Relaxed structures: Ga7AlN6P2

One point defect at a time was put into Ga7AlN6P2: N vacancy (site 2 of 6); Al-on-Ga antisite (site 6 of 7). The perfect cell has 32 atoms. Its lattice was held, and the atoms relaxed.

Ga7AlN6P2 (Cm), relaxed in r2SCAN:
{"group": "Cm", "cell": {"a": 12.445, "b": 3.338, "c": 11.523, "beta": 118.2}, "sites": [["Al", "2a", 0.025, 0.5, 0.1088], ["Ga", "2a", 0.2356, 0.5, 0.0552], ["Ga", "2a", 0.2465, 0.5, 0.534], ["Ga", "2a", 0.2519, 0, 0.2958], ["Ga", "2a", 0.2651, 0, 0.7758], ["Ga", "2a", 0.4796, 0, 0.5501], ["Ga", "2a", 0.4989, 0.5, 0.8529], ["Ga", "2a", 0.4997, 0.5, 0.3264], ["N", "2a", 0.0563, 0.5, 0.9636], ["N", "2a", 0.0573, 0.5, 0.433], ["N", "2a", 0.0722, 0, 0.2026], ["N", "2a", 0.3003, 0, 0.4815], ["N", "2a", 0.313, 0.5, 0.2506], ["N", "2a", 0.3202, 0.5, 0.73], ["P", "2a", 0.0609, 0, 0.694], ["P", "2a", 0.3174, 0, 0.9956]]}

Ga7AlN6P2 (Cm), relaxed in PBEsol:
{"group": "Cm", "cell": {"a": 12.437, "b": 3.333, "c": 11.524, "beta": 118.23}, "sites": [["Al", "2a", 0.0249, 0.5, 0.1093], ["Ga", "2a", 0.2351, 0.5, 0.055], ["Ga", "2a", 0.2466, 0.5, 0.5338], ["Ga", "2a", 0.2521, 0, 0.2958], ["Ga", "2a", 0.2652, 0, 0.7751], ["Ga", "2a", 0.4796, 0, 0.55], ["Ga", "2a", 0.499, 0.5, 0.8535], ["Ga", "2a", 0.4995, 0.5, 0.3265], ["N", "2a", 0.0558, 0.5, 0.9635], ["N", "2a", 0.0576, 0.5, 0.4333], ["N", "2a", 0.0723, 0, 0.2031], ["N", "2a", 0.3004, 0, 0.4815], ["N", "2a", 0.3131, 0.5, 0.2504], ["N", "2a", 0.3205, 0.5, 0.7297], ["P", "2a", 0.0611, 0, 0.6948], ["P", "2a", 0.317, 0, 0.9947]]}

A neutral N vacancy (site 2 of 6) in Ga7AlN6P2 (Cm), 32-atom cell, relaxed in r2SCAN:
31
Lattice="-6.2223 1.6692 -0.013 0 6.6768 0 -0.7553 -1.6692 -10.1563" pbc="T T T"
P -4.786 1.642 -10.152
P -4.762 5.026 -10.121
N -1.669 0.012 -9.794
N -1.685 3.341 -9.821
Ga -1.543 1.677 -8.658
Ga -1.554 5.009 -8.673
Ga -5.286 1.663 -7.898
Ga -5.285 5.015 -7.873
N -6.214 3.335 -7.424
N -6.23 6.681 -7.427
P -3.185 1.646 -7.06
P -3.181 5.024 -7.053
Ga -2.922 -0.001 -5.551
Ga -2.962 3.331 -5.614
Ga -6.358 3.33 -5.419
Ga -6.36 6.681 -5.424
N -1.107 3.337 -4.909
N -1.077 -0.003 -4.813
N -4.567 3.334 -4.424
N -4.56 6.666 -4.429
Ga -4.419 5.005 -3.363
Ga -4.389 1.65 -3.263
Ga -1.529 3.349 -3.032
Ga -1.424 0.005 -2.872
N -2.533 4.998 -2.557
N -2.469 1.679 -2.531
N -6.01 5.022 -2.114
Al -6.003 3.394 -1.152
Al -5.958 6.641 -1.144
Ga -2.634 1.668 -0.576
Ga -2.678 5.002 -0.591

A neutral N vacancy (site 2 of 6) in Ga7AlN6P2 (Cm), 32-atom cell, relaxed in PBEsol:
31
Lattice="-6.2186 1.6667 -0.0106 0 6.6669 0 -0.7509 -1.6667 -10.1549" pbc="T T T"
P -4.779 1.638 -10.14
P -4.765 5.02 -10.115
N -1.654 0.007 -9.795
N -1.68 3.336 -9.815
Ga -1.534 1.673 -8.667
Ga -1.548 5.001 -8.677
Ga -5.283 1.659 -7.888
Ga -5.284 5.007 -7.865
N -6.212 3.329 -7.418
N -6.23 6.671 -7.418
P -3.176 1.64 -7.067
P -3.176 5.023 -7.056
Ga -2.958 3.327 -5.617
Ga -2.92 0.003 -5.541
Ga -6.355 3.327 -5.416
Ga -6.357 6.671 -5.419
N -1.107 3.332 -4.909
N -1.074 -0.002 -4.809
N -4.563 3.332 -4.425
N -4.56 6.663 -4.421
Ga -4.414 4.999 -3.357
Ga -4.382 1.657 -3.262
Ga -1.527 3.341 -3.03
Ga -1.421 -0.003 -2.871
N -2.53 4.989 -2.554
N -2.465 1.67 -2.526
N -6.002 5.014 -2.118
Al -5.99 3.373 -1.165
Al -5.963 6.646 -1.154
Ga -2.625 1.664 -0.567
Ga -2.675 4.995 -0.586

A neutral Al-on-Ga antisite (site 6 of 7) in Ga7AlN6P2 (Cm), 32-atom cell, relaxed in r2SCAN:
32
Lattice="-6.2223 1.6692 -0.013 0 6.6768 0 -0.7553 -1.6692 -10.1563" pbc="T T T"
P -4.725 1.663 -10.101
P -4.724 5.014 -10.125
N -1.65 0.001 -9.786
N -1.655 3.337 -9.787
Ga -1.559 1.673 -8.656
Ga -1.552 5.004 -8.666
Al -5.353 1.67 -7.875
Ga -5.279 5.007 -7.893
N -6.199 3.312 -7.437
N -6.198 6.703 -7.436
P -3.222 1.67 -7.069
P -3.185 5.008 -7.047
Ga -2.959 0.011 -5.597
Ga -2.958 3.327 -5.598
Ga -6.364 3.339 -5.435
Ga -6.367 6.676 -5.435
N -1.102 0.002 -4.894
N -1.099 3.337 -4.898
N -4.564 3.338 -4.405
N -4.566 6.677 -4.405
Ga -4.431 1.669 -3.322
Ga -4.427 5.007 -3.324
Ga -1.515 0.001 -3.007
Ga -1.513 3.338 -3.009
N -2.52 1.67 -2.552
N -2.519 5.007 -2.55
N -6.011 1.67 -2.068
N -6.009 5.007 -2.069
Al -5.928 3.339 -1.113
Al -5.938 6.676 -1.116
Ga -2.625 1.674 -0.569
Ga -2.636 5.003 -0.565

A neutral Al-on-Ga antisite (site 6 of 7) in Ga7AlN6P2 (Cm), 32-atom cell, relaxed in PBEsol:
32
Lattice="-6.2186 1.6667 -0.0106 0 6.6669 0 -0.7509 -1.6667 -10.1549" pbc="T T T"
P -4.717 1.666 -10.09
P -4.716 5.001 -10.113
N -1.64 0.001 -9.782
N -1.643 3.332 -9.784
Ga -1.554 1.671 -8.659
Ga -1.547 4.995 -8.669
Al -5.356 1.667 -7.867
Ga -5.278 4.999 -7.883
N -6.201 3.312 -7.428
N -6.199 6.688 -7.429
P -3.22 1.667 -7.077
P -3.179 5 -7.052
Ga -2.955 0.012 -5.595
Ga -2.955 3.321 -5.595
Ga -6.359 3.334 -5.43
Ga -6.363 6.666 -5.43
N -1.1 0.002 -4.893
N -1.098 3.331 -4.897
N -4.56 3.333 -4.406
N -4.562 6.667 -4.406
Ga -4.425 1.667 -3.32
Ga -4.421 5 -3.322
Ga -1.514 0.001 -3.006
Ga -1.513 3.332 -3.008
N -2.521 1.667 -2.548
N -2.519 5 -2.549
N -6.005 1.667 -2.07
N -6.003 5 -2.072
Al -5.92 3.334 -1.115
Al -5.929 6.666 -1.119
Ga -2.621 1.671 -0.564
Ga -2.624 4.996 -0.565
